Relaxed structures: SnZrO3

The crystal structure of SnZrO3 was changed from Pm-3m to P4mm or Pmmm. The composition was held, and the atoms and the lattice relaxed within each structure's symmetry.

SnZrO3 (P4mm), unstable to distortion according to a learned potential, relaxed in PBEsol (Quantum ESPRESSO):
{"group": "P4mm", "cell": {"a": 4.061, "c": 4.314}, "sites": [["O", "1b", 0.5, 0.5, 0.024], ["O", "2c", 0, 0.5, 0.4667], ["Sn", "1a", 0, 0, 0.1571], ["Zr", "1b", 0.5, 0.5, 0.5757]]}
